Crystal record: CdZn3S2Te2 (Pm)

The starting structure is that of ZnS (F-43m), with 1/2 of the S replaced by Te and 1/4 of the Zn replaced by Cd in one ordered arrangement.

How was it computed?
Structure relaxed by HSE06 in our DFT code. Relaxed separately: r2SCAN (our DFT code) and AM05+U (VASP; U = 7.5 eV on Zn d).

Computing times, on virtual CPUs of a shared AMD EPYC server
Method | k-points | One run
HSE06 (our DFT code) | 3×6×3 | 76 s on 2 CPUs
r2SCAN (our DFT code) | 4×7×4 | 89 s on 1 CPU
AM05+U (VASP) | 4×7×4 | not given
GLLB-SC (GPAW) | 4×7×4 | not given
LMBJ (VASP) | 4×7×4 | not given
B1WC (VASP) | 3×4×3 | not given
One run is the wall time to compute the 8-atom cell from scratch, at fixed geometry with those k-points, plus any analysis of its bands, orbitals and charges, which differs between methods. Semilocal runs correct the energies, forces and stresses of HSE06 (our DFT code) and B1WC (VASP) for a coarse k-mesh, and a single run's time leaves them out.

Spin-orbit coupling is left out of the properties listed below, though the crystal holds Te. The formation energy's elemental references include the S8 molecule.

Where are the atoms?
{"space_group": "Pm (No. 6)", "abc_angstrom": [7.219, 4.174, 7.251], "angles": [90, 109.67, 90], "sites": [["S", "1a", 0.6329, 0, 0.8618], ["S", "1b", 0.6269, 0.5, 0.3906], ["Zn", "1a", 0.9758, 0, 0.9919], ["Zn", "1a", 0.5244, 0, 0.5095], ["Zn", "1b", 0.9729, 0.5, 0.4905], ["Cd", "1b", 0.5256, 0.5, 0.0094], ["Te", "1a", 0.1258, 0, 0.375], ["Te", "1b", 0.1156, 0.5, 0.8712]]}

What is known of its stability?
At 0 K, HSE06 finds no imaginary vibration at the zone centre.

What does the calculation predict?
Property | HSE06 | r2SCAN | AM05+U
Band gap (eV) | 1.32 | 0.88 | 0.69
Formation energy (eV/atom) | −0.713 | −0.701 | n/a
Volume per atom (Å³) | 25.72 | 25.38 | 24.52
Harmonic-mean electron mass (m_e) | n/a | 0.153 | 0.144
Harmonic-mean hole mass (m_e) | n/a | 0.26 | 0.26

In HSE06 the gap is direct. LMBJ in the program VASP disagrees on the band gap, giving 1.72 eV.